Relaxed structures: TiRuIrSn

In TiRuIrSn, one Sn atom in 8 was replaced by Al, Zn or Bi. All runs used one cell of 32 atoms, in which the atoms and the lattice relaxed.

TiRuIrSn (I-4m2), relaxed in HSE06:
{"group": "I-4m2", "cell": {"a": 4.222, "c": 6.903}, "sites": [["Ir", "2d", 0, 0.5, 0.75], ["Ru", "2c", 0, 0.5, 0.25], ["Sn", "2b", 0, 0, 0.5], ["Ti", "2a", 0, 0, 0]]}

TiRuIrSn (I-4m2), relaxed in HISS:
{"group": "I-4m2", "cell": {"a": 4.214, "c": 6.847}, "sites": [["Ir", "2d", 0, 0.5, 0.75], ["Ru", "2c", 0, 0.5, 0.25], ["Sn", "2b", 0, 0, 0.5], ["Ti", "2a", 0, 0, 0]]}

Al substituting for Sn in TiRuIrSn (I-4m2), 1 in 8, relaxed in r2SCAN:
{"group": "I-4m2", "cell": {"a": 8.48, "c": 13.698}, "sites": [["Al", "2b", 0, 0, 0.5], ["Ir", "8i", 0, 0.244, 0.6199], ["Ir", "8i", 0, 0.2505, 0.1255], ["Ru", "8i", 0, 0.2465, 0.3808], ["Ru", "8i", 0, 0.2504, 0.872], ["Sn", "2a", 0, 0, 0], ["Sn", "4f", 0, 0.5, 0.5014], ["Sn", "8h", 0.249, 0.251, 0.25], ["Ti", "2c", 0, 0.5, 0.25], ["Ti", "2d", 0, 0.5, 0.75], ["Ti", "4e", 0, 0, 0.2542], ["Ti", "8g", 0.2489, 0.2489, 0.5]]}

Al substituting for Sn in TiRuIrSn (I-4m2), 1 in 8, relaxed in PBEsol:
{"group": "I-4m2", "cell": {"a": 8.418, "c": 13.714}, "sites": [["Al", "2b", 0, 0, 0.5], ["Ir", "8i", 0, 0.2439, 0.6198], ["Ir", "8i", 0, 0.2503, 0.1256], ["Ru", "8i", 0, 0.2465, 0.3797], ["Ru", "8i", 0, 0.2508, 0.8731], ["Sn", "2a", 0, 0, 0], ["Sn", "4f", 0, 0.5, 0.5007], ["Sn", "8h", 0.2498, 0.2502, 0.25], ["Ti", "2c", 0, 0.5, 0.25], ["Ti", "2d", 0, 0.5, 0.75], ["Ti", "4e", 0, 0, 0.2541], ["Ti", "8g", 0.2485, 0.2485, 0.5]]}

Al substituting for Sn in TiRuIrSn (I-4m2), 1 in 8, relaxed in HSE06:
{"group": "I-4m2", "cell": {"a": 8.478, "c": 13.546}, "sites": [["Al", "2b", 0, 0, 0.5], ["Ir", "8i", 0, 0.2447, 0.6222], ["Ir", "8i", 0, 0.2515, 0.1234], ["Ru", "8i", 0, 0.2469, 0.3848], ["Ru", "8i", 0, 0.2486, 0.8677], ["Sn", "2a", 0, 0, 0], ["Sn", "4f", 0, 0.5, 0.5044], ["Sn", "8h", 0.245, 0.255, 0.25], ["Ti", "2c", 0, 0.5, 0.25], ["Ti", "2d", 0, 0.5, 0.75], ["Ti", "4e", 0, 0, 0.2543], ["Ti", "8g", 0.2498, 0.2498, 0.5]]}

Zn substituting for Sn in TiRuIrSn (I-4m2), 1 in 8, relaxed in r2SCAN:
{"group": "I-4m2", "cell": {"a": 8.503, "c": 13.615}, "sites": [["Ir", "8i", 0, 0.2459, 0.6238], ["Ir", "8i", 0, 0.2506, 0.123], ["Ru", "8i", 0, 0.2476, 0.3785], ["Ru", "8i", 0, 0.2499, 0.8732], ["Sn", "2a", 0, 0, 0], ["Sn", "4f", 0, 0.5, 0.5019], ["Sn", "8h", 0.2481, 0.2519, 0.25], ["Ti", "2c", 0, 0.5, 0.25], ["Ti", "2d", 0, 0.5, 0.75], ["Ti", "4e", 0, 0, 0.2528], ["Ti", "8g", 0.2446, 0.2446, 0.5], ["Zn", "2b", 0, 0, 0.5]]}

Zn substituting for Sn in TiRuIrSn (I-4m2), 1 in 8, relaxed in PBEsol:
{"group": "I-4m2", "cell": {"a": 8.436, "c": 13.639}, "sites": [["Ir", "8i", 0, 0.2455, 0.6233], ["Ir", "8i", 0, 0.2505, 0.1235], ["Ru", "8i", 0, 0.2474, 0.3778], ["Ru", "8i", 0, 0.2502, 0.874], ["Sn", "2a", 0, 0, 0], ["Sn", "4f", 0, 0.5, 0.5013], ["Sn", "8h", 0.2489, 0.2511, 0.25], ["Ti", "2c", 0, 0.5, 0.25], ["Ti", "2d", 0, 0.5, 0.75], ["Ti", "4e", 0, 0, 0.2526], ["Ti", "8g", 0.2443, 0.2443, 0.5], ["Zn", "2b", 0, 0, 0.5]]}

Zn substituting for Sn in TiRuIrSn (I-4m2), 1 in 8, relaxed in HSE06:
{"group": "I-4m2", "cell": {"a": 8.493, "c": 13.486}, "sites": [["Ir", "8i", 0, 0.2467, 0.6259], ["Ir", "8i", 0, 0.2513, 0.121], ["Ru", "8i", 0, 0.2486, 0.381], ["Ru", "8i", 0, 0.2489, 0.8707], ["Sn", "2a", 0, 0, 0], ["Sn", "4f", 0, 0.5, 0.5041], ["Sn", "8h", 0.2451, 0.2549, 0.25], ["Ti", "2c", 0, 0.5, 0.25], ["Ti", "2d", 0, 0.5, 0.75], ["Ti", "4e", 0, 0, 0.2527], ["Ti", "8g", 0.2453, 0.2453, 0.5], ["Zn", "2b", 0, 0, 0.5]]}

Zn substituting for Sn in TiRuIrSn (I-4m2), 1 in 8, relaxed in HISS:
{"group": "I-4m2", "cell": {"a": 8.493, "c": 13.353}, "sites": [["Ir", "8i", 0, 0.2473, 0.6273], ["Ir", "8i", 0, 0.2517, 0.1186], ["Ru", "8i", 0, 0.2485, 0.3824], ["Ru", "8i", 0, 0.249, 0.8706], ["Sn", "2a", 0, 0, 0], ["Sn", "4f", 0, 0.5, 0.5047], ["Sn", "8h", 0.2434, 0.2566, 0.25], ["Ti", "2c", 0, 0.5, 0.25], ["Ti", "2d", 0, 0.5, 0.75], ["Ti", "4e", 0, 0, 0.2525], ["Ti", "8g", 0.2449, 0.2449, 0.5], ["Zn", "2b", 0, 0, 0.5]]}

Bi substituting for Sn in TiRuIrSn (I-4m2), 1 in 8, relaxed in r2SCAN:
{"group": "I-4m2", "cell": {"a": 8.44, "c": 14.094}, "sites": [["Bi", "2b", 0, 0, 0.5], ["Ir", "8i", 0, 0.2502, 0.1245], ["Ir", "8i", 0, 0.254, 0.6289], ["Ru", "8i", 0, 0.249, 0.8758], ["Ru", "8i", 0, 0.2514, 0.3731], ["Sn", "2a", 0, 0, 0], ["Sn", "4f", 0, 0.5, 0.5001], ["Sn", "8h", 0.2494, 0.2506, 0.25], ["Ti", "2c", 0, 0.5, 0.25], ["Ti", "2d", 0, 0.5, 0.75], ["Ti", "4e", 0, 0, 0.2464], ["Ti", "8g", 0.2484, 0.2484, 0]]}

Bi substituting for Sn in TiRuIrSn (I-4m2), 1 in 8, relaxed in PBEsol:
{"group": "I-4m2", "cell": {"a": 8.376, "c": 14.107}, "sites": [["Bi", "2b", 0, 0, 0.5], ["Ir", "8i", 0, 0.2502, 0.1247], ["Ir", "8i", 0, 0.254, 0.6286], ["Ru", "8i", 0, 0.249, 0.8757], ["Ru", "8i", 0, 0.2514, 0.3734], ["Sn", "2a", 0, 0, 0], ["Sn", "4f", 0, 0.5, 0.5001], ["Sn", "8h", 0.2494, 0.2506, 0.25], ["Ti", "2c", 0, 0.5, 0.25], ["Ti", "2d", 0, 0.5, 0.75], ["Ti", "4e", 0, 0, 0.2466], ["Ti", "8g", 0.2482, 0.2482, 0]]}

Bi substituting for Sn in TiRuIrSn (I-4m2), 1 in 8, relaxed in HSE06:
{"group": "I-4m2", "cell": {"a": 8.423, "c": 13.968}, "sites": [["Bi", "2b", 0, 0, 0.5], ["Ir", "8i", 0, 0.2502, 0.1244], ["Ir", "8i", 0, 0.2531, 0.6286], ["Ru", "8i", 0, 0.2493, 0.8756], ["Ru", "8i", 0, 0.251, 0.3731], ["Sn", "2a", 0, 0, 0], ["Sn", "4f", 0, 0.5, 0.5001], ["Sn", "8h", 0.2494, 0.2506, 0.25], ["Ti", "2c", 0, 0.5, 0.25], ["Ti", "2d", 0, 0.5, 0.75], ["Ti", "4e", 0, 0, 0.2466], ["Ti", "8g", 0.2487, 0.2487, 0]]}

Bi substituting for Sn in TiRuIrSn (I-4m2), 1 in 8, relaxed in HISS:
{"group": "I-4m2", "cell": {"a": 8.408, "c": 13.847}, "sites": [["Bi", "2b", 0, 0, 0.5], ["Ir", "8i", 0, 0.2502, 0.1237], ["Ir", "8i", 0, 0.2526, 0.6292], ["Ru", "8i", 0, 0.2496, 0.8756], ["Ru", "8i", 0, 0.2509, 0.3728], ["Sn", "2a", 0, 0, 0], ["Sn", "4f", 0, 0.5, 0.5004], ["Sn", "8h", 0.249, 0.251, 0.25], ["Ti", "2c", 0, 0.5, 0.25], ["Ti", "2d", 0, 0.5, 0.75], ["Ti", "4e", 0, 0, 0.2461], ["Ti", "8g", 0.2495, 0.2495, 0]]}
